Sr2NiTaO6 (Fm-3m)

Sr2NiTaO6 was modelled from Sr2CoTaO6 (Fm-3m) by replacing Co by Ni.

Method
VASP relaxed the cell in r2SCAN, with PBE PAW potentials (O, Ni, Sr_sv, Ta_pv), a 520 eV cutoff, Gaussian smearing of 0.1 eV. A copy was also relaxed with PBEsol (VASP).

Computing times, on virtual CPUs of a shared Intel Xeon server
Method | k-points | One run
r2SCAN (VASP) | 7×7×7 | not given
PBEsol (VASP) | 7×7×7 | not given
SCAN (GPAW) | 7×7×7 | 3.9 min on 8 CPUs
TASK (VASP) | 7×7×7 | not given
HSE12 (VASP) | 4×4×4 | not given
One run is the wall time to compute the 10-atom cell from scratch, at fixed geometry with those k-points, plus any analysis of its bands, orbitals and charges, which differs between methods.

A machine-learned potential finds that this structure, once disturbed, distorts and gains at least 5 meV per atom. r2SCAN tends to overstate a metal's moments. Optical values are for the mean permittivity over polarisations, from direct transitions, broadened by 0.1 eV or more, and lack excitons, local fields and phonons. They have a k-mesh of their own (12×12×12), which can leave them a few per cent off. Free electrons have Gaussian fillings of 0.2 eV here, and an assumed damping of 0.1 eV. In tests on transparent crystals, the index at 589 nm was typically 11% too high in PBEsol and 6% too high in r2SCAN. In tests on known metals, the reflectance of orange or red light was typically 5 points off, but up to 30 in coloured ones such as copper and gold. Where d or f shells are partly filled, semilocal DFT can put their empty levels several eV too low, or make an insulator a metal, and the spectrum is then far off. Bulk Sr2NiTaO6 was computed with parallel spins. At its relaxed geometry under PBEsol, one antiparallel start ends within 15 meV per magnetic atom, so the true order is left open. That test may not hold for r2SCAN, which finds much larger moments.

Structure
data_Sr2NiTaO6
_symmetry_space_group_name_H-M 'Fm-3m'
_symmetry_Int_Tables_number 225
_cell_length_a 7.842
_cell_length_b 7.842
_cell_length_c 7.842
_cell_angle_alpha 90
_cell_angle_beta 90
_cell_angle_gamma 90
loop_
_atom_site_label
_atom_site_fract_x
_atom_site_fract_y
_atom_site_fract_z
O1 0 0 0.2485
Ni1 0 0 0
Sr1 0.25 0.25 0.25
Ta1 0 0 0.5

Properties
Property | r2SCAN | PBEsol
Formation energy (eV/atom) | −2.776 | −2.555
Spin moment per atom (μB) | 0.10 | 0.10
Volume per atom (Å³) | 12.05 | 11.85
Reflectance at 589 nm (%) | 7.8 | 14.5

It has no band gap in r2SCAN, and the states at the Fermi level are mainly Ni d and O p. The hybrid HSE06 in the program VASP has no result, as it failed a test of convergence. PBEsol+DMFT in the program w2dynamics has no result, as its self-consistent loop didn't settle.

Stability
At 0 K, PBEsol finds it unstable, with imaginary vibration at the zone centre (down to 80i cm⁻¹).